Computed properties of LaCr4Se8 (R-3m)

The starting structure is a calculated one from the Alexandria database (agm006072189).

The geometry is from r2SCAN (VASP, 450 eV cutoff) under symmetry constraints. Single-point runs followed with LDA+SOC (VASP). Values from PBEsol (GPAW) follow a separate relaxation.

Computing times, on virtual CPUs of a shared Intel Xeon server
Method | k-points | One run
r2SCAN (VASP) | 5×5×5 | not given
r2SCAN (GPAW) | 5×5×5 | 9.7 min on 8 CPUs
PBEsol (GPAW) | 5×5×5 | 2.7 min on 8 CPUs
LDA+SOC (VASP) | 5×5×5 | not given
rMS-RPBEl (VASP) | 5×5×5 | not given
HSE06 (VASP) | 3×3×3 | not given
PBEsol+DMFT (w2dynamics) | 6×6×6 | not given
One run is the wall time to compute the 13-atom cell from scratch, at fixed geometry with those k-points, plus any analysis of its bands, orbitals and charges, which differs between methods. DMFT's k-points and times are for primitive cells, which can have fewer atoms, and one run covers its bands and all the iterations of its loop.

r2SCAN tends to overstate a metal's moments. The density of states is a broadened average over interpolated bands, and can be 20% or more from the value at the Fermi level itself. Bulk LaCr4Se8 was computed with parallel spins. At its relaxed geometry under PBEsol, one antiparallel start ends about 35 meV per magnetic atom higher, and no other order was tried. The k-mesh alone can make changes of about 3% in the density of states, so its trend here is hardly resolved.

The crystal is trigonal (R-3m). Its primitive cell in extended XYZ format, in Å:
13
Lattice="3.6467 2.1054 6.9058 -3.6467 2.1054 6.9058 0 -4.2109 6.9058" pbc="T T T"
Cr 0 0 10.359
Cr 0 -2.105 3.453
Cr 1.823 1.053 3.453
Cr -1.823 1.053 3.453
Se 0 0 4.877
Se 0 0 15.841
Se 1.788 -1.033 11.77
Se -1.788 1.033 8.948
Se 0 2.065 11.77
Se 0 -2.065 8.948
Se -1.788 -1.033 11.77
Se 1.788 1.033 8.948
La 0 0 0

Method | Formation energy (eV/atom) | Spin moment per atom (μB) | Volume per atom (Å³) | Density of states within 0.4 eV of E_F (states/eV per atom)
r2SCAN | −1.056 | 0.85 | 24.47 | 0.30
PBEsol | n/a | 0.85 | 23.36 | 0.41
LDA+SOC | n/a | 0.85 | n/a | 0.48

It has no band gap in r2SCAN, and the states at the Fermi level are mainly Se p and Cr d. OFR2 in the program VASP has no result, as it failed a test of convergence. Dynamical mean-field theory (PBEsol+DMFT in w2dynamics; U = 4.5 eV and J = 0.7 eV on Cr d; a static U of 3 eV on Se p; no 4f states) describes the paramagnet at 600 K. Such results depend on U and J, and some true Mott insulators stay metals. The paramagnet is a metal whose carriers scatter off the localised d electrons of Cr, so no mass enhancement is given. It has unscreened d moments of up to 3.2 μB.

At 0 K, the machine-learned potential SevenNet-l3i5 finds no imaginary vibration at the zone centre.